Relaxed structures: Ta2W5

Films of Ta2W5 with (0001) faces were cut to different thicknesses. Each has the bulk's composition, and bare surfaces. Indices refer to the conventional cell of the ordered crystal (R-3m). On the cubic axes of the simpler crystal in which Ta and W aren't told apart, (0001) is of the type {111}. The in-plane lattice was held at the bulk's, and all atoms relaxed.

Ta2W5 (R-3m), relaxed in r2SCAN+SOC:
{"group": "R-3m", "cell": {"a": 4.52, "c": 19.462}, "sites": [["Ta", "6c", 0, 0, 0.286], ["W", "3a", 0, 0, 0], ["W", "6c", 0, 0, 0.1414], ["W", "6c", 0, 0, 0.431]]}

The (0001) surface of Ta2W5 (R-3m), 6.4 Å film, relaxed in r2SCAN:
7
Lattice="4.5187 0 0 -2.2593 3.9133 0 0 0 18.4701" pbc="T T F"
W 2.259 1.304 6.684
W 0 2.609 7.411
Ta 0 0 8.258
W 2.259 1.304 9.235
Ta 0 2.609 10.212
W 0 0 11.059
W 2.259 1.304 11.786

The (0001) surface of Ta2W5 (R-3m), 6.4 Å film, relaxed in PBEsol:
7
Lattice="4.5013 0 0 -2.2507 3.8983 0 0 0 18.4701" pbc="T T F"
W 2.251 1.299 6.699
W 0 2.599 7.422
Ta 0 0 8.259
W 2.251 1.299 9.235
Ta 0 2.599 10.211
W 0 0 11.048
W 2.251 1.299 11.771

The (0001) surface of Ta2W5 (R-3m), 6.4 Å film, relaxed in r2SCAN+SOC:
7
Lattice="4.5201 0 0 -2.26 3.9145 0 0 0 18.4701" pbc="T T F"
W 2.26 1.305 6.685
W 0 2.61 7.412
Ta 0 0 8.258
W 2.26 1.305 9.235
Ta 0 2.61 10.212
W 0 0 11.058
W 2.26 1.305 11.785

The (0001) surface of Ta2W5 (R-3m), 12.9 Å film, relaxed in r2SCAN:
14
Lattice="4.5187 0 0 -2.2593 3.9133 0 0 0 24.9103" pbc="T T F"
W 2.259 1.304 6.705
W 0 2.609 7.386
Ta 0 0 8.196
W 2.259 1.304 9.219
Ta 0 2.609 10.124
W 0 0 11.119
W 2.259 1.304 11.968
W 0 2.609 12.942
W 0 0 13.791
Ta 2.259 1.304 14.786
W 0 2.609 15.692
Ta 0 0 16.714
W 2.259 1.304 17.524
W 0 2.609 18.206

The (0001) surface of Ta2W5 (R-3m), 12.9 Å film, relaxed in PBEsol:
14
Lattice="4.5013 0 0 -2.2507 3.8983 0 0 0 24.9103" pbc="T T F"
W 2.251 1.299 6.743
W 0 2.599 7.419
Ta 0 0 8.218
W 2.251 1.299 9.247
Ta 0 2.599 10.14
W 0 0 11.124
W 2.251 1.299 11.973
W 0 2.599 12.937
W 0 0 13.787
Ta 2.251 1.299 14.77
W 0 2.599 15.664
Ta 0 0 16.693
W 2.251 1.299 17.491
W 0 2.599 18.168

The (0001) surface of Ta2W5 (R-3m), 12.9 Å film, relaxed in r2SCAN+SOC:
14
Lattice="4.5201 0 0 -2.26 3.9145 0 0 0 24.9103" pbc="T T F"
W 2.26 1.305 6.707
W 0 2.61 7.386
Ta 0 0 8.195
W 2.26 1.305 9.223
Ta 0 2.61 10.126
W 0 0 11.117
W 2.26 1.305 11.97
W 0 2.61 12.941
W 0 0 13.794
Ta 2.26 1.305 14.784
W 0 2.61 15.687
Ta 0 0 16.716
W 2.26 1.305 17.525
W 0 2.61 18.203

The (0001) surface of Ta2W5 (R-3m), 19.3 Å film, relaxed in r2SCAN:
21
Lattice="4.5187 0 0 -2.2593 3.9133 0 0 0 31.3506" pbc="T T F"
W 2.259 1.304 6.673
W 0 2.609 7.355
Ta 0 0 8.171
W 2.259 1.304 9.189
Ta 0 2.609 10.094
W 0 0 11.089
W 2.259 1.304 11.947
W 0 2.609 12.925
W 0 0 13.769
Ta 2.259 1.304 14.748
W 0 2.609 15.675
Ta 0 0 16.603
W 2.259 1.304 17.581
W 0 2.609 18.425
W 0 0 19.403
W 2.259 1.304 20.261
Ta 0 2.609 21.257
W 0 0 22.162
Ta 2.259 1.304 23.18
W 0 2.609 23.995
W 0 0 24.678

The (0001) surface of Ta2W5 (R-3m), 19.3 Å film, relaxed in PBEsol:
21
Lattice="4.5013 0 0 -2.2507 3.8983 0 0 0 31.3506" pbc="T T F"
W 2.251 1.299 6.733
W 0 2.599 7.41
Ta 0 0 8.212
W 2.251 1.299 9.239
Ta 0 2.599 10.132
W 0 0 11.115
W 2.251 1.299 11.976
W 0 2.599 12.94
W 0 0 13.787
Ta 2.251 1.299 14.752
W 0 2.599 15.675
Ta 0 0 16.598
W 2.251 1.299 17.564
W 0 2.599 18.411
W 0 0 19.375
W 2.251 1.299 20.235
Ta 0 2.599 21.219
W 0 0 22.111
Ta 2.251 1.299 23.138
W 0 2.599 23.941
W 0 0 24.617

The (0001) surface of Ta2W5 (R-3m), 19.3 Å film, relaxed in r2SCAN+SOC:
21
Lattice="4.5201 0 0 -2.26 3.9145 0 0 0 31.3506" pbc="T T F"
W 2.26 1.305 6.676
W 0 2.61 7.359
Ta 0 0 8.173
W 2.26 1.305 9.194
Ta 0 2.61 10.098
W 0 0 11.089
W 2.26 1.305 11.95
W 0 2.61 12.925
W 0 0 13.771
Ta 2.26 1.305 14.748
W 0 2.61 15.675
Ta 0 0 16.602
W 2.26 1.305 17.579
W 0 2.61 18.425
W 0 0 19.401
W 2.26 1.305 20.262
Ta 0 2.61 21.253
W 0 0 22.157
Ta 2.26 1.305 23.178
W 0 2.61 23.992
W 0 0 24.674
